Relaxed structures: Ga2AlB2N5

Hydrostatic pressure was applied to Ga2AlB2N5. The atoms and the lattice relaxed at each pressure.

Ga2AlB2N5 (R3m), unstable to distortion according to a learned potential, relaxed in LAK (VASP):
{"group": "R3m", "cell": {"a": 2.969, "c": 36.277}, "sites": [["Al", "3a", 0, 0, 0.7968], ["B", "3a", 0, 0, 0.3969], ["B", "3a", 0, 0, 0.599], ["Ga", "3a", 0, 0, 0.0006], ["Ga", "3a", 0, 0, 0.2025], ["N", "3a", 0, 0, 0.1492], ["N", "3a", 0, 0, 0.3555], ["N", "3a", 0, 0, 0.5575], ["N", "3a", 0, 0, 0.7452], ["N", "3a", 0, 0, 0.9469]]}

Ga2AlB2N5 (R3m), at 3 GPa, relaxed in r2SCAN (VASP):
{"group": "R3m", "cell": {"a": 2.931, "c": 35.973}, "sites": [["Al", "3a", 0, 0, 0.2032], ["B", "3a", 0, 0, 0.4008], ["B", "3a", 0, 0, 0.603], ["Ga", "3a", 0, 0, 0.7976], ["Ga", "3a", 0, 0, 0.9997], ["N", "3a", 0, 0, 0.0532], ["N", "3a", 0, 0, 0.255], ["N", "3a", 0, 0, 0.4425], ["N", "3a", 0, 0, 0.6446], ["N", "3a", 0, 0, 0.8506]]}

Ga2AlB2N5 (R3m), at 3 GPa, relaxed in PBEsol (VASP):
{"group": "R3m", "cell": {"a": 2.921, "c": 35.981}, "sites": [["Al", "3a", 0, 0, 0.7967], ["B", "3a", 0, 0, 0.397], ["B", "3a", 0, 0, 0.5994], ["Ga", "3a", 0, 0, 0.0002], ["Ga", "3a", 0, 0, 0.2025], ["N", "3a", 0, 0, 0.1497], ["N", "3a", 0, 0, 0.3554], ["N", "3a", 0, 0, 0.5577], ["N", "3a", 0, 0, 0.7447], ["N", "3a", 0, 0, 0.9467]]}

Ga2AlB2N5 (R3m), at 3 GPa, relaxed in LAK (VASP):
{"group": "R3m", "cell": {"a": 2.953, "c": 36.167}, "sites": [["Al", "3a", 0, 0, 0.2032], ["B", "3a", 0, 0, 0.401], ["B", "3a", 0, 0, 0.603], ["Ga", "3a", 0, 0, 0.7976], ["Ga", "3a", 0, 0, 0.9995], ["N", "3a", 0, 0, 0.0532], ["N", "3a", 0, 0, 0.2548], ["N", "3a", 0, 0, 0.4425], ["N", "3a", 0, 0, 0.6445], ["N", "3a", 0, 0, 0.8508]]}

Ga2AlB2N5 (R3m), at 6 GPa, relaxed in r2SCAN (VASP):
{"group": "R3m", "cell": {"a": 2.918, "c": 35.866}, "sites": [["Al", "3a", 0, 0, 0.2032], ["B", "3a", 0, 0, 0.4008], ["B", "3a", 0, 0, 0.6029], ["Ga", "3a", 0, 0, 0.7977], ["Ga", "3a", 0, 0, 0.9997], ["N", "3a", 0, 0, 0.0532], ["N", "3a", 0, 0, 0.255], ["N", "3a", 0, 0, 0.4424], ["N", "3a", 0, 0, 0.6445], ["N", "3a", 0, 0, 0.8506]]}

Ga2AlB2N5 (R3m), at 6 GPa, relaxed in PBEsol (VASP):
{"group": "R3m", "cell": {"a": 2.908, "c": 35.871}, "sites": [["Al", "3a", 0, 0, 0.2033], ["B", "3a", 0, 0, 0.4006], ["B", "3a", 0, 0, 0.6029], ["Ga", "3a", 0, 0, 0.7976], ["Ga", "3a", 0, 0, 0.9999], ["N", "3a", 0, 0, 0.0533], ["N", "3a", 0, 0, 0.2553], ["N", "3a", 0, 0, 0.4423], ["N", "3a", 0, 0, 0.6446], ["N", "3a", 0, 0, 0.8503]]}

Ga2AlB2N5 (R3m), at 6 GPa, relaxed in LAK (VASP):
{"group": "R3m", "cell": {"a": 2.94, "c": 36.055}, "sites": [["Al", "3a", 0, 0, 0.7968], ["B", "3a", 0, 0, 0.3971], ["B", "3a", 0, 0, 0.5991], ["Ga", "3a", 0, 0, 0.0004], ["Ga", "3a", 0, 0, 0.2023], ["N", "3a", 0, 0, 0.1492], ["N", "3a", 0, 0, 0.3556], ["N", "3a", 0, 0, 0.5575], ["N", "3a", 0, 0, 0.7452], ["N", "3a", 0, 0, 0.9468]]}

Ga2AlB2N5 (R3m), at 9 GPa, relaxed in r2SCAN (VASP):
{"group": "R3m", "cell": {"a": 2.905, "c": 35.765}, "sites": [["Al", "3a", 0, 0, 0.7967], ["B", "3a", 0, 0, 0.3972], ["B", "3a", 0, 0, 0.5993], ["Ga", "3a", 0, 0, 0.0002], ["Ga", "3a", 0, 0, 0.2023], ["N", "3a", 0, 0, 0.1494], ["N", "3a", 0, 0, 0.3555], ["N", "3a", 0, 0, 0.5576], ["N", "3a", 0, 0, 0.745], ["N", "3a", 0, 0, 0.9468]]}

Ga2AlB2N5 (R3m), at 9 GPa, relaxed in PBEsol (VASP):
{"group": "R3m", "cell": {"a": 2.896, "c": 35.768}, "sites": [["Al", "3a", 0, 0, 0.2034], ["B", "3a", 0, 0, 0.4005], ["B", "3a", 0, 0, 0.6028], ["Ga", "3a", 0, 0, 0.7977], ["Ga", "3a", 0, 0, 0.9999], ["N", "3a", 0, 0, 0.0533], ["N", "3a", 0, 0, 0.2553], ["N", "3a", 0, 0, 0.4423], ["N", "3a", 0, 0, 0.6445], ["N", "3a", 0, 0, 0.8503]]}

Ga2AlB2N5 (R3m), at 9 GPa, relaxed in LAK (VASP):
{"group": "R3m", "cell": {"a": 2.927, "c": 35.948}, "sites": [["Al", "3a", 0, 0, 0.7967], ["B", "3a", 0, 0, 0.3972], ["B", "3a", 0, 0, 0.5991], ["Ga", "3a", 0, 0, 0.0004], ["Ga", "3a", 0, 0, 0.2023], ["N", "3a", 0, 0, 0.1492], ["N", "3a", 0, 0, 0.3556], ["N", "3a", 0, 0, 0.5575], ["N", "3a", 0, 0, 0.7452], ["N", "3a", 0, 0, 0.9468]]}
